Relaxed structures: Si2CGe

Films of Si2CGe with (11-20) faces were cut to different thicknesses. Each has the bulk's composition, and bare surfaces. The in-plane lattice was held at the bulk's, and all atoms relaxed.

Si2CGe (R3m), relaxed in PBEsol:
{"group": "R3m", "cell": {"a": 3.356, "c": 18.084}, "sites": [["C", "3a", 0, 0, 0.5003], ["Ge", "3a", 0, 0, 0.0062], ["Si", "3a", 0, 0, 0.138], ["Si", "3a", 0, 0, 0.6055]]}

The (11-20) surface of Si2CGe (R3m), 5.0 Å film, relaxed in PBEsol (doubtful: the cells may differ in a second way, such as a distortion that only some of them made, so their differences needn't come from the stated change):
12
Lattice="6.332 0 0 -1.7792 5.5345 0 0 0 16.3564" pbc="T T F"
Ge -0.904 3.046 5.831
Si 4.961 0.796 6.635
C 1.61 5.458 6.735
Si 1.218 3.657 6.964
Si 2.443 0.66 8.178
C 2.355 2.604 8.178
Si 4.242 2.913 8.178
Ge -1.577 5.267 8.178
Si 1.218 3.657 9.393
C 1.61 5.458 9.622
Si 4.961 0.796 9.721
Ge -0.904 3.046 10.525

The (11-20) surface of Si2CGe (R3m), 6.7 Å film, relaxed in PBEsol (doubtful: the cells may differ in a second way, such as a distortion that only some of them made, so their differences needn't come from the stated change):
16
Lattice="6.332 0 0 -1.7792 5.5345 0 0 0 18.0346" pbc="T T F"
Ge -0.914 3.032 5.665
Si 4.94 0.859 6.652
C 1.593 5.46 6.852
Si 1.206 3.677 6.97
Si 4.229 3.068 7.912
C 2.343 2.69 8.138
Si 2.407 0.716 8.219
Ge -1.648 5.405 8.176
Si 1.518 3.483 9.816
Ge -0.759 2.638 9.859
C 1.453 5.457 9.897
Si 5.119 0.301 10.123
Si 2.096 0.909 11.064
C 2.483 2.693 11.182
Si 4.05 3.627 11.382
Ge -0.025 0.264 12.369

The (11-20) surface of Si2CGe (R3m), 8.4 Å film, relaxed in PBEsol (doubtful: the cells may differ in a second way, such as a distortion that only some of them made, so their differences needn't come from the stated change):
20
Lattice="6.332 0 0 -1.7792 5.5345 0 0 0 19.7128" pbc="T T F"
Ge -0.915 3.148 5.72
Si 4.88 0.92 6.597
C 1.576 5.483 6.822
Si 1.17 3.712 7.043
Si 4.197 3.059 7.97
Ge -1.625 5.387 7.976
Si 2.412 0.697 8.23
C 2.324 2.679 8.246
Si 5.106 0.394 9.856
Ge -0.755 2.699 9.856
Si 1.539 3.495 9.856
C 1.461 5.507 9.856
Si 2.412 0.697 11.483
C 2.324 2.679 11.467
Si 4.197 3.059 11.743
Ge -1.625 5.387 11.737
Si 1.17 3.712 12.669
C 1.576 5.483 12.891
Si 4.88 0.92 13.116
Ge -0.915 3.148 13.993

The (11-20) surface of Si2CGe (R3m), 10.1 Å film, relaxed in PBEsol (doubtful: the cells may differ in a second way, such as a distortion that only some of them made, so their differences needn't come from the stated change):
24
Lattice="6.332 0 0 -1.7792 5.5345 0 0 0 21.391" pbc="T T F"
Ge -0.92 3.073 5.597
Si 4.869 0.91 6.584
C 1.573 5.474 6.894
Si 1.128 3.697 7.05
Si 4.173 3.128 7.814
Ge -1.658 5.451 8.028
C 2.325 2.699 8.229
Si 2.397 0.717 8.277
Ge -0.762 2.756 9.667
Si 5.101 0.445 9.879
Si 1.548 3.499 9.857
C 1.461 5.51 9.93
Si 2.437 0.732 11.534
C 2.351 2.743 11.461
Si 4.211 3.213 11.512
Ge -1.651 5.523 11.724
Si 1.507 3.484 13.114
C 1.435 5.466 13.162
Ge -0.769 2.683 13.363
Si 5.062 0.36 13.577
Si 2.017 0.93 14.341
C 2.463 2.707 14.497
Si 3.979 3.678 14.807
Ge -0.03 0.306 15.794
